Relaxed structures: TiNbAlC

Biaxial strain was applied to TiNbAlC in the (0001) plane. Positive strain is tensile. The atoms and the rest of the lattice relaxed, so that the only stress is the imposed one.

TiNbAlC (P-6m2), -1% biaxial strain in the (0001) plane, relaxed in PBEsol (Quantum ESPRESSO):
{"group": "P-6m2", "cell": {"a": 3.019, "c": 13.888}, "sites": [["Al", "1d", "1/3", "2/3", 0.5], ["Al", "1e", "2/3", "1/3", 0], ["C", "2g", 0, 0, 0.256], ["Nb", "2h", "1/3", "2/3", 0.1633], ["Ti", "2i", "2/3", "1/3", 0.3375]]}

TiNbAlC (P-6m2), -0.5% biaxial strain in the (0001) plane, relaxed in PBEsol (Quantum ESPRESSO):
{"group": "P-6m2", "cell": {"a": 3.035, "c": 13.843}, "sites": [["Al", "1d", "1/3", "2/3", 0.5], ["Al", "1e", "2/3", "1/3", 0], ["C", "2g", 0, 0, 0.2559], ["Nb", "2h", "1/3", "2/3", 0.1633], ["Ti", "2i", "2/3", "1/3", 0.3374]]}

TiNbAlC (P-6m2), +0.5% biaxial strain in the (0001) plane, relaxed in PBEsol (Quantum ESPRESSO):
{"group": "P-6m2", "cell": {"a": 3.065, "c": 13.752}, "sites": [["Al", "1d", "1/3", "2/3", 0.5], ["Al", "1e", "2/3", "1/3", 0], ["C", "2g", 0, 0, 0.2557], ["Nb", "2h", "1/3", "2/3", 0.1633], ["Ti", "2i", "2/3", "1/3", 0.3371]]}

TiNbAlC (P-6m2), +1% biaxial strain in the (0001) plane, relaxed in PBEsol (Quantum ESPRESSO):
{"group": "P-6m2", "cell": {"a": 3.08, "c": 13.704}, "sites": [["Al", "1d", "1/3", "2/3", 0.5], ["Al", "1e", "2/3", "1/3", 0], ["C", "2g", 0, 0, 0.2555], ["Nb", "2h", "1/3", "2/3", 0.1632], ["Ti", "2i", "2/3", "1/3", 0.337]]}

TiNbAlC (P-6m2), +1% biaxial strain in the (0001) plane, other dimensions held, relaxed in PBEsol (Quantum ESPRESSO):
{"group": "P-6m2", "cell": {"a": 3.08, "c": 13.799}, "sites": [["Al", "1d", "1/3", "2/3", 0.5], ["Al", "1e", "2/3", "1/3", 0], ["C", "2g", 0, 0, 0.2554], ["Nb", "2h", "1/3", "2/3", 0.1634], ["Ti", "2i", "2/3", "1/3", 0.3365]]}
